Relaxed structures: TaPtAl

In TaPtAl, every Ta atom was replaced by V or Nb. Each began in the structure of TaPtAl, and the atoms and the lattice relaxed within its symmetry.

TaPtAl (F-43m), relaxed in HSE12 (VASP):
{"group": "F-43m", "cell": {"a": 6.004}, "sites": [["Al", "4b", 0, 0, 0.5], ["Pt", "4c", 0.25, 0.25, 0.25], ["Ta", "4a", 0, 0, 0]]}

VPtAl (F-43m), relaxed in PBEsol (VASP):
{"group": "F-43m", "cell": {"a": 5.829}, "sites": [["Al", "4b", 0, 0, 0.5], ["Pt", "4c", 0.25, 0.25, 0.25], ["V", "4a", 0, 0, 0]]}

VPtAl (F-43m), relaxed in HSE12 (VASP):
{"group": "F-43m", "cell": {"a": 5.82}, "sites": [["Al", "4b", 0, 0, 0.5], ["Pt", "4c", 0.25, 0.25, 0.25], ["V", "4a", 0, 0, 0]]}

NbPtAl (F-43m), relaxed in PBEsol (VASP):
{"group": "F-43m", "cell": {"a": 6.012}, "sites": [["Al", "4b", 0, 0, 0.5], ["Nb", "4a", 0, 0, 0], ["Pt", "4c", 0.25, 0.25, 0.25]]}

NbPtAl (F-43m), relaxed in HSE12 (VASP):
{"group": "F-43m", "cell": {"a": 6.005}, "sites": [["Al", "4b", 0, 0, 0.5], ["Nb", "4a", 0, 0, 0], ["Pt", "4c", 0.25, 0.25, 0.25]]}

VPtAl (F-43m), held on the lattice of TaPtAl, relaxed in r2SCAN (VASP):
{"group": "F-43m", "cell": {"a": 6.035}, "sites": [["Al", "4b", 0, 0, 0.5], ["Pt", "4c", 0.25, 0.25, 0.25], ["V", "4a", 0, 0, 0]]}

VPtAl (F-43m), held on the lattice of TaPtAl, relaxed in PBEsol (VASP):
{"group": "F-43m", "cell": {"a": 6.01}, "sites": [["Al", "4b", 0, 0, 0.5], ["Pt", "4c", 0.25, 0.25, 0.25], ["V", "4a", 0, 0, 0]]}

VPtAl (F-43m), held on the lattice of TaPtAl, relaxed in HSE12 (VASP):
{"group": "F-43m", "cell": {"a": 6.004}, "sites": [["Al", "4b", 0, 0, 0.5], ["Pt", "4c", 0.25, 0.25, 0.25], ["V", "4a", 0, 0, 0]]}
